Relaxed structures: VTiCN

A uniaxial stress strained VTiCN along [0001]. Positive strain is tensile. The atoms and the rest of the lattice relaxed, so that the only stress is the imposed one.

VTiCN (R3m), relaxed in r2SCAN (VASP):
{"group": "R3m", "cell": {"a": 2.967, "c": 14.621}, "sites": [["C", "3a", 0, 0, 0.7475], ["N", "3a", 0, 0, 0.2514], ["Ti", "3a", 0, 0, 0.4984], ["V", "3a", 0, 0, 0.0027]]}

VTiCN (R3m), -1.2% uniaxial strain along [0001], relaxed in r2SCAN (VASP):
{"group": "R3m", "cell": {"a": 2.975, "c": 14.443}, "sites": [["C", "3a", 0, 0, 0.2524], ["N", "3a", 0, 0, 0.7486], ["Ti", "3a", 0, 0, 0.5015], ["V", "3a", 0, 0, 0.9975]]}

VTiCN (R3m), -1.2% uniaxial strain along [0001], relaxed in PBEsol (VASP):
{"group": "R3m", "cell": {"a": 2.954, "c": 14.325}, "sites": [["C", "3a", 0, 0, 0.2525], ["N", "3a", 0, 0, 0.7484], ["Ti", "3a", 0, 0, 0.501], ["V", "3a", 0, 0, 0.9981]]}

VTiCN (R3m), +1.2% uniaxial strain along [0001], relaxed in r2SCAN (VASP):
{"group": "R3m", "cell": {"a": 2.96, "c": 14.794}, "sites": [["C", "3a", 0, 0, 0.7475], ["N", "3a", 0, 0, 0.2513], ["Ti", "3a", 0, 0, 0.4982], ["V", "3a", 0, 0, 0.0029]]}

VTiCN (R3m), +1.2% uniaxial strain along [0001], relaxed in PBEsol (VASP):
{"group": "R3m", "cell": {"a": 2.937, "c": 14.673}, "sites": [["C", "3a", 0, 0, 0.7475], ["N", "3a", 0, 0, 0.2515], ["Ti", "3a", 0, 0, 0.4986], ["V", "3a", 0, 0, 0.0024]]}

VTiCN (R3m), +2.4% uniaxial strain along [0001], relaxed in r2SCAN (VASP):
{"group": "R3m", "cell": {"a": 2.953, "c": 14.969}, "sites": [["C", "3a", 0, 0, 0.2525], ["N", "3a", 0, 0, 0.7487], ["Ti", "3a", 0, 0, 0.5019], ["V", "3a", 0, 0, 0.9969]]}

VTiCN (R3m), +2.4% uniaxial strain along [0001], relaxed in PBEsol (VASP):
{"group": "R3m", "cell": {"a": 2.93, "c": 14.847}, "sites": [["C", "3a", 0, 0, 0.7474], ["N", "3a", 0, 0, 0.2515], ["Ti", "3a", 0, 0, 0.4984], ["V", "3a", 0, 0, 0.0026]]}

VTiCN (R3m), +2.4% uniaxial strain along [0001], other dimensions held, relaxed in r2SCAN (VASP):
{"group": "R3m", "cell": {"a": 2.967, "c": 14.969}, "sites": [["C", "3a", 0, 0, 0.7475], ["N", "3a", 0, 0, 0.2513], ["Ti", "3a", 0, 0, 0.4981], ["V", "3a", 0, 0, 0.0032]]}

VTiCN (R3m), +2.4% uniaxial strain along [0001], other dimensions held, relaxed in PBEsol (VASP):
{"group": "R3m", "cell": {"a": 2.945, "c": 14.847}, "sites": [["C", "3a", 0, 0, 0.7474], ["N", "3a", 0, 0, 0.2515], ["Ti", "3a", 0, 0, 0.4984], ["V", "3a", 0, 0, 0.0027]]}
